Relaxed structures: Ni3Cu3Sn2

In Ni3Cu3Sn2, every Sn atom was replaced by Al, Si, In or Sb. Each began in the structure of Ni3Cu3Sn2, and the atoms and the lattice relaxed within its symmetry.

Ni3Cu3Al2 (Pmm2), relaxed in PBEsol (VASP):
{"group": "Pmm2", "cell": {"a": 4.097, "b": 5.077, "c": 4.388}, "sites": [["Al", "1a", 0, 0, 0.6676], ["Al", "1d", 0.5, 0.5, 0.3327], ["Cu", "1c", 0.5, 0, 0.321], ["Cu", "2h", 0.5, 0.252, 0.8334], ["Ni", "1b", 0, 0.5, 0.6734], ["Ni", "2g", 0, 0.252, 0.1692]]}

Ni3Cu3Al2 (Pmm2), relaxed in LDA (CP2K):
{"group": "Pmm2", "cell": {"a": 4.058, "b": 5.019, "c": 4.334}, "sites": [["Al", "1a", 0, 0, 0.6691], ["Al", "1d", 0.5, 0.5, 0.3315], ["Cu", "1c", 0.5, 0, 0.3221], ["Cu", "2h", 0.5, 0.252, 0.8324], ["Ni", "1b", 0, 0.5, 0.6726], ["Ni", "2g", 0, 0.2526, 0.17]]}

Ni3Cu3Si2 (Pmm2), relaxed in PBEsol (VASP):
{"group": "Pmm2", "cell": {"a": 4.009, "b": 5.025, "c": 4.333}, "sites": [["Cu", "1c", 0.5, 0, 0.338], ["Cu", "2h", 0.5, 0.2508, 0.8315], ["Ni", "1b", 0, 0.5, 0.6567], ["Ni", "2g", 0, 0.2515, 0.1715], ["Si", "1a", 0, 0, 0.6796], ["Si", "1d", 0.5, 0.5, 0.3196]]}

Ni3Cu3Si2 (Pmm2), relaxed in LDA (CP2K):
{"group": "Pmm2", "cell": {"a": 3.978, "b": 4.98, "c": 4.293}, "sites": [["Cu", "1c", 0.5, 0, 0.3372], ["Cu", "2h", 0.5, 0.2509, 0.8312], ["Ni", "1b", 0, 0.5, 0.6571], ["Ni", "2g", 0, 0.2521, 0.1718], ["Si", "1a", 0, 0, 0.6799], ["Si", "1d", 0.5, 0.5, 0.3198]]}

Ni3Cu3In2 (Pmm2), relaxed in PBEsol (VASP):
{"group": "Pmm2", "cell": {"a": 4.235, "b": 5.293, "c": 4.639}, "sites": [["Cu", "1c", 0.5, 0, 0.2926], ["Cu", "2h", 0.5, 0.2571, 0.8466], ["In", "1a", 0, 0, 0.6566], ["In", "1d", 0.5, 0.5, 0.3473], ["Ni", "1b", 0, 0.5, 0.6935], ["Ni", "2g", 0, 0.2507, 0.1584]]}

Ni3Cu3In2 (Pmm2), relaxed in LDA (CP2K):
{"group": "Pmm2", "cell": {"a": 4.203, "b": 5.239, "c": 4.6}, "sites": [["Cu", "1c", 0.5, 0, 0.2931], ["Cu", "2h", 0.5, 0.2566, 0.8468], ["In", "1a", 0, 0, 0.6558], ["In", "1d", 0.5, 0.5, 0.3483], ["Ni", "1b", 0, 0.5, 0.6944], ["Ni", "2g", 0, 0.2515, 0.1574]]}

Ni3Cu3Sb2 (Pmm2), relaxed in r2SCAN (VASP):
{"group": "Pmm2", "cell": {"a": 4.238, "b": 5.406, "c": 4.67}, "sites": [["Cu", "1c", 0.5, 0, 0.3039], ["Cu", "2h", 0.5, 0.2547, 0.8439], ["Ni", "1b", 0, 0.5, 0.6732], ["Ni", "2g", 0, 0.2529, 0.1657], ["Sb", "1a", 0, 0, 0.6722], ["Sb", "1d", 0.5, 0.5, 0.3315]]}

Ni3Cu3Sb2 (Pmm2), relaxed in PBEsol (VASP):
{"group": "Pmm2", "cell": {"a": 4.214, "b": 5.372, "c": 4.665}, "sites": [["Cu", "1c", 0.5, 0, 0.3029], ["Cu", "2h", 0.5, 0.2545, 0.8448], ["Ni", "1b", 0, 0.5, 0.6754], ["Ni", "2g", 0, 0.2529, 0.1644], ["Sb", "1a", 0, 0, 0.6688], ["Sb", "1d", 0.5, 0.5, 0.3344]]}

Ni3Cu3Sb2 (Pmm2), relaxed in LDA (CP2K):
{"group": "Pmm2", "cell": {"a": 4.184, "b": 5.332, "c": 4.641}, "sites": [["Cu", "1c", 0.5, 0, 0.2997], ["Cu", "2h", 0.5, 0.2551, 0.8454], ["Ni", "1b", 0, 0.5, 0.6792], ["Ni", "2g", 0, 0.2539, 0.1632], ["Sb", "1a", 0, 0, 0.6677], ["Sb", "1d", 0.5, 0.5, 0.3361]]}

Ni3Cu3Al2 (Pmm2), held on the lattice of Ni3Cu3Sn2, relaxed in r2SCAN (VASP):
{"group": "Pmm2", "cell": {"a": 4.265, "b": 5.376, "c": 4.61}, "sites": [["Al", "1a", 0, 0, 0.6697], ["Al", "1d", 0.5, 0.5, 0.3319], ["Cu", "1c", 0.5, 0, 0.316], ["Cu", "2h", 0.5, 0.2549, 0.8344], ["Ni", "1b", 0, 0.5, 0.6711], ["Ni", "2g", 0, 0.2533, 0.1712]]}

Ni3Cu3Al2 (Pmm2), held on the lattice of Ni3Cu3Sn2, relaxed in PBEsol (VASP):
{"group": "Pmm2", "cell": {"a": 4.241, "b": 5.347, "c": 4.599}, "sites": [["Al", "1a", 0, 0, 0.6679], ["Al", "1d", 0.5, 0.5, 0.3334], ["Cu", "1c", 0.5, 0, 0.3152], ["Cu", "2h", 0.5, 0.2545, 0.8353], ["Ni", "1b", 0, 0.5, 0.6729], ["Ni", "2g", 0, 0.2533, 0.17]]}

Ni3Cu3Al2 (Pmm2), held on the lattice of Ni3Cu3Sn2, relaxed in LDA (CP2K):
{"group": "Pmm2", "cell": {"a": 4.2, "b": 5.3, "c": 4.555}, "sites": [["Al", "1a", 0, 0, 0.6696], ["Al", "1d", 0.5, 0.5, 0.3321], ["Cu", "1c", 0.5, 0, 0.3159], ["Cu", "2h", 0.5, 0.2547, 0.8343], ["Ni", "1b", 0, 0.5, 0.6722], ["Ni", "2g", 0, 0.2553, 0.1709]]}
